Relaxed structures: In2Ga2SnO8

One point defect at a time was put into In2Ga2SnO8: O vacancy (next to 1 In and 2 Sn); Sn-on-Ga antisite; Sn-on-In antisite. The perfect cell has 39 atoms. Its lattice was held, and the atoms relaxed.

In2Ga2SnO8 (C2/m), relaxed in r2SCAN+D3(BJ):
{"group": "C2/m", "cell": {"a": 11.568, "b": 3.152, "c": 10.207, "beta": 123.09}, "sites": [["Ga", "4i", 0.2429, 0, 0.6211], ["In", "4i", 0.0441, 0.5, 0.7378], ["O", "4i", 0.1012, 0.5, 0.9707], ["O", "4i", 0.1221, 0, 0.2436], ["O", "4i", 0.1393, 0, 0.7092], ["O", "4i", 0.149, 0.5, 0.4795], ["Sn", "2a", 0, 0, 0]]}

A neutral O vacancy (next to 1 In and 2 Sn) in In2Ga2SnO8 (C2/m), 39-atom cell, relaxed in r2SCAN:
38
Lattice="5.8295 4.747 -0.1426 -5.8295 4.747 0.1426 0.4904 -4.747 8.5405" pbc="T T T"
O -1.31 1.582 0.198
O -1.383 4.833 0.259
O -1.383 7.826 0.259
O 0.06 0.024 1.989
O 0.06 3.141 1.989
O 0.114 6.329 2.047
In 3.934 3.168 2.188
In -1.898 1.582 2.27
O 2.612 1.582 2.256
In -1.896 4.744 2.331
O 2.64 4.752 2.356
O -3.189 3.16 2.498
Ga 0.97 1.582 3.159
Ga 1.009 4.815 3.28
Ga -4.82 3.097 3.423
O 4.995 3.216 3.979
O -0.792 1.582 4.08
O -0.834 4.696 4.122
O 1.312 0 4.354
O 1.312 3.165 4.354
O -4.571 1.582 4.556
Ga -0.527 0.033 5.327
Ga 5.442 1.582 5.28
Ga -0.527 3.132 5.327
O 3.636 1.582 5.89
In 2.434 -0.071 6.134
In 2.434 3.236 6.134
O -2.183 0.111 6.183
O -2.183 3.053 6.183
O 0.323 1.582 6.447
O 0.239 -1.534 6.457
O 0.239 4.698 6.457
In -2.815 1.582 7.536
O 1.818 -0.026 8.174
O 1.818 3.19 8.174
Sn 0.408 -1.526 8.474
Sn 0.58 1.582 8.526
Sn 0.408 4.691 8.474

A neutral O vacancy (next to 1 In and 2 Sn) in In2Ga2SnO8 (C2/m), 39-atom cell, relaxed in PBEsol:
38
Lattice="5.8472 4.7553 -0.1316 -5.8472 4.7553 0.1316 0.5082 -4.7553 8.546" pbc="T T T"
O -1.305 1.585 0.219
O -1.394 4.837 0.26
O -1.394 7.844 0.26
O 0.084 0.005 2.002
O 0.084 3.165 2.002
O 0.11 6.34 2.047
O 2.619 1.585 2.235
In 3.949 3.17 2.204
In -1.906 1.585 2.286
In -1.898 4.756 2.336
O 2.653 4.757 2.344
O -3.194 3.169 2.475
Ga 0.98 1.585 3.16
Ga 1.01 4.818 3.267
Ga -4.837 3.108 3.398
O 5.012 3.219 3.999
O -0.785 1.585 4.08
O -0.835 4.707 4.13
O 1.325 0 4.361
O 1.325 3.171 4.361
O -4.575 1.585 4.534
Ga -0.513 0.031 5.338
Ga 5.471 1.585 5.288
Ga -0.513 3.139 5.338
O 3.659 1.585 5.913
In 2.456 -0.073 6.136
In 2.456 3.243 6.136
O -2.181 0.114 6.186
O -2.181 3.056 6.186
O 0.327 1.585 6.445
O 0.26 -1.543 6.459
O 0.26 4.713 6.459
In -2.817 1.585 7.54
O 1.843 -0.023 8.176
O 1.843 3.193 8.176
Sn 0.427 -1.524 8.485
Sn 0.589 1.585 8.526
Sn 0.427 4.694 8.485

A neutral O vacancy (next to 1 In and 2 Sn) in In2Ga2SnO8 (C2/m), 39-atom cell, relaxed in r2SCAN+D3(BJ):
38
Lattice="5.7815 4.7281 -0.1647 -5.7815 4.7281 0.1647 0.4542 -4.7281 8.5413" pbc="T T T"
O -1.326 1.576 0.17
O -1.383 4.824 0.244
O -1.383 7.784 0.244
O 0.012 0.029 1.987
O 0.012 3.123 1.987
O 0.089 6.304 2.057
O 2.566 1.576 2.219
In 3.896 3.156 2.158
In -1.889 1.576 2.252
In -1.885 4.724 2.322
O 2.599 4.733 2.336
O -3.183 3.147 2.501
Ga 0.952 1.576 3.166
Ga 0.998 4.798 3.296
Ga -4.784 3.082 3.46
O 4.933 3.197 3.964
O -0.813 1.576 4.088
O -0.848 4.683 4.129
O 1.294 0.002 4.343
O 1.294 3.15 4.343
O -4.532 1.576 4.59
Ga -0.553 0.034 5.323
Ga 5.378 1.576 5.256
Ga -0.553 3.119 5.323
O 3.587 1.576 5.887
In 2.381 -0.071 6.146
In 2.381 3.223 6.146
O -2.191 0.116 6.201
O -2.191 3.036 6.201
O 0.335 1.576 6.449
O 0.235 -1.515 6.451
O 0.235 4.667 6.451
In -2.791 1.576 7.582
O 1.793 -0.033 8.198
O 1.793 3.185 8.198
Sn 0.374 -1.526 8.47
Sn 0.562 1.576 8.536
Sn 0.374 4.678 8.47

A neutral Sn-on-Ga antisite in In2Ga2SnO8 (C2/m), 39-atom cell, relaxed in r2SCAN:
39
Lattice="5.8295 4.747 -0.1426 -5.8295 4.747 0.1426 0.4904 -4.747 8.5405" pbc="T T T"
Sn 0.023 0.005 0.032
Sn 0.011 3.165 0.012
Sn 0.023 6.324 0.032
O -1.313 1.585 0.294
O -1.313 4.744 0.294
O -1.3 7.912 0.279
O 0.163 -0.005 2.088
O 0.174 3.165 2.098
In 3.893 3.165 2.131
O 0.163 6.335 2.088
In -1.942 1.585 2.273
In -1.942 4.744 2.273
O 2.661 1.581 2.422
O 2.661 4.749 2.422
O -3.173 3.165 2.593
Ga 0.976 1.567 3.163
Ga 0.976 4.763 3.163
Ga -4.868 3.165 3.333
O 4.986 3.165 3.963
O -0.825 1.565 4.097
O -0.825 4.765 4.097
O 1.286 0.002 4.407
O 1.375 3.165 4.437
O -4.543 1.581 4.55
Ga 5.344 1.626 5.164
Ga -0.486 -0.044 5.306
Sn -0.472 3.165 5.399
O 3.688 1.528 5.968
O -2.141 0.054 6.111
In 2.329 0.032 6.244
O -2.279 3.165 6.164
In 2.554 3.165 6.268
In -3.5 1.551 6.386
O 0.326 -1.582 6.459
O 0.335 1.536 6.484
O 0.335 4.793 6.484
O 1.826 3.165 8.223
O 1.823 -3.164 8.265
O 1.823 0 8.265

A neutral Sn-on-Ga antisite in In2Ga2SnO8 (C2/m), 39-atom cell, relaxed in PBEsol:
39
Lattice="5.8472 4.7553 -0.1316 -5.8472 4.7553 0.1316 0.5082 -4.7553 8.546" pbc="T T T"
Sn 0.022 0.006 0.032
Sn 0.011 3.17 0.011
Sn 0.022 6.335 0.032
O -1.322 1.589 0.293
O -1.322 4.751 0.293
O -1.308 7.926 0.281
O 0.167 -0.005 2.096
O 0.178 3.17 2.105
In 3.916 3.17 2.15
O 0.167 6.346 2.096
In -1.939 1.588 2.277
In -1.939 4.753 2.277
O 2.675 1.584 2.41
O 2.675 4.756 2.41
O -3.176 3.17 2.572
Ga 0.986 1.57 3.161
Ga 0.986 4.77 3.161
Ga -4.876 3.17 3.321
O 5.008 3.17 3.98
O -0.823 1.564 4.1
O -0.823 4.776 4.1
O 1.302 0.002 4.407
O 1.391 3.17 4.435
O -4.545 1.583 4.538
Ga 5.371 1.628 5.184
Ga -0.477 -0.043 5.316
Sn -0.465 3.17 5.405
O 3.709 1.532 5.997
O -2.138 0.053 6.129
In 2.345 0.032 6.243
O -2.274 3.17 6.185
In 2.566 3.17 6.268
In -3.502 1.553 6.374
O 0.34 -1.585 6.457
O 0.348 1.533 6.482
O 0.348 4.807 6.482
O 1.847 3.17 8.226
O 1.848 -3.17 8.269
O 1.848 0 8.269

A neutral Sn-on-Ga antisite in In2Ga2SnO8 (C2/m), 39-atom cell, relaxed in r2SCAN+D3(BJ):
39
Lattice="5.7815 4.7281 -0.1647 -5.7815 4.7281 0.1647 0.4542 -4.7281 8.5413" pbc="T T T"
Sn 0.025 0.005 0.033
Sn 0.01 3.152 0.011
Sn 0.025 6.299 0.033
O -1.319 1.578 0.273
O -1.319 4.726 0.273
O -1.304 7.88 0.258
O 0.123 -0.005 2.092
O 0.132 3.152 2.101
In 3.851 3.152 2.092
O 0.123 6.309 2.092
In -1.933 1.579 2.257
In -1.933 4.725 2.257
O 2.621 1.574 2.4
O 2.621 4.73 2.4
O -3.163 3.152 2.596
Ga 0.958 1.561 3.173
Ga 0.958 4.743 3.173
Ga -4.839 3.152 3.362
O 4.917 3.152 3.943
O -0.846 1.556 4.103
O -0.846 4.748 4.103
O 1.268 0.001 4.403
O 1.357 3.152 4.43
O -4.513 1.575 4.568
Ga 5.276 1.621 5.131
Ga -0.506 -0.045 5.296
Sn -0.489 3.152 5.396
O 3.643 1.521 5.968
O -2.138 0.055 6.132
O -2.275 3.152 6.189
In 2.285 0.032 6.258
In 2.51 3.152 6.288
In -3.496 1.544 6.423
O 0.324 -1.576 6.456
O 0.34 1.536 6.482
O 0.34 4.769 6.482
O 1.793 -3.151 8.284
O 1.793 -0.001 8.284
O 1.801 3.152 8.25

A neutral Sn-on-In antisite in In2Ga2SnO8 (C2/m), 39-atom cell, relaxed in r2SCAN:
39
Lattice="5.8295 4.747 -0.1426 -5.8295 4.747 0.1426 0.4904 -4.747 8.5405" pbc="T T T"
Sn 0.004 3.178 0.005
Sn 0.003 6.329 0.014
Sn 0.004 9.481 0.005
O -1.288 1.582 0.303
O -1.322 4.75 0.308
O -1.322 7.909 0.308
O 0.17 0 2.078
O 0.17 3.164 2.078
O 0.17 6.329 2.103
In 3.9 3.164 2.169
In -1.924 1.582 2.298
In -1.929 4.748 2.312
O 2.648 1.582 2.414
O 2.661 4.75 2.45
O -3.168 3.161 2.593
Ga 0.972 1.582 3.202
Ga 0.961 4.724 3.179
Ga -4.869 3.188 3.322
O 5.013 3.169 3.99
O -0.819 1.582 4.117
O -0.817 4.743 4.133
O 1.309 0.004 4.422
O 1.309 3.161 4.422
O -4.502 1.582 4.593
Ga 5.324 1.582 5.18
Ga -0.471 0.016 5.332
Ga -0.471 3.149 5.332
O 3.664 1.582 5.988
O -2.207 0.054 6.104
O -2.207 3.111 6.104
In 2.403 0.007 6.238
In 2.403 3.157 6.238
Sn -3.454 1.582 6.348
O 0.35 -1.59 6.462
O 0.318 1.582 6.467
O 0.35 4.755 6.462
O 1.854 -3.165 8.171
O 1.819 0.003 8.243
O 1.819 3.161 8.243

A neutral Sn-on-In antisite in In2Ga2SnO8 (C2/m), 39-atom cell, relaxed in PBEsol:
39
Lattice="5.8472 4.7553 -0.1316 -5.8472 4.7553 0.1316 0.5082 -4.7553 8.546" pbc="T T T"
Sn 0.008 3.183 0.009
Sn 0 6.34 0.013
Sn 0.008 9.498 0.009
O -1.292 1.585 0.306
O -1.328 4.755 0.308
O -1.328 7.926 0.308
O 0.178 0 2.087
O 0.178 3.17 2.087
O 0.17 6.34 2.11
In 3.923 3.169 2.186
In -1.924 1.585 2.303
In -1.924 4.756 2.318
O 2.666 1.585 2.408
O 2.676 4.757 2.438
O -3.172 3.169 2.569
Ga 0.981 1.585 3.197
Ga 0.971 4.733 3.179
Ga -4.876 3.193 3.31
O 5.033 3.176 4.01
O -0.817 1.585 4.118
O -0.814 4.749 4.142
O 1.321 0.005 4.423
O 1.321 3.166 4.423
O -4.507 1.585 4.572
Ga 5.348 1.585 5.197
Ga -0.466 0.02 5.336
Ga -0.466 3.15 5.336
O 3.686 1.585 6.019
O -2.208 0.055 6.114
O -2.208 3.115 6.114
In 2.417 0.008 6.236
In 2.417 3.163 6.235
Sn -3.472 1.585 6.343
O 0.376 -1.606 6.461
O 0.323 1.585 6.464
O 0.376 4.776 6.461
O 1.886 -3.17 8.19
O 1.843 0.005 8.244
O 1.843 3.165 8.244

A neutral Sn-on-In antisite in In2Ga2SnO8 (C2/m), 39-atom cell, relaxed in r2SCAN+D3(BJ):
39
Lattice="5.7815 4.7281 -0.1647 -5.7815 4.7281 0.1647 0.4542 -4.7281 8.5413" pbc="T T T"
Sn 0.015 3.163 0.01
Sn -0.004 6.304 0.011
Sn -5.767 4.717 0.175
O -1.286 1.576 0.284
O -1.327 4.724 0.282
O -1.327 7.885 0.282
O 0.132 -0.003 2.085
O 0.132 3.155 2.085
In 3.864 3.151 2.129
O 0.116 6.304 2.105
In -1.923 1.576 2.278
In -1.918 4.729 2.293
O 2.611 1.576 2.397
O 2.62 4.729 2.426
O -3.162 3.151 2.59
Ga 0.954 1.576 3.21
Ga 0.943 4.705 3.192
Ga -4.839 3.175 3.357
O 4.942 3.16 3.98
O -0.842 1.576 4.115
O -0.84 4.72 4.145
O 1.288 0.005 4.421
O 1.288 3.147 4.421
O -4.475 1.576 4.599
Ga 5.253 1.576 5.144
Ga -0.498 0.024 5.32
Ga -0.498 3.128 5.32
O 3.624 1.576 5.996
O -2.209 0.06 6.125
O -2.209 3.092 6.125
In 2.361 0.007 6.252
In 2.361 3.146 6.252
Sn -3.473 1.576 6.388
O 0.379 -1.603 6.461
O 0.312 1.576 6.461
O 0.379 4.756 6.461
O 1.839 -3.152 8.205
O 1.79 0.008 8.262
O 1.79 3.144 8.262
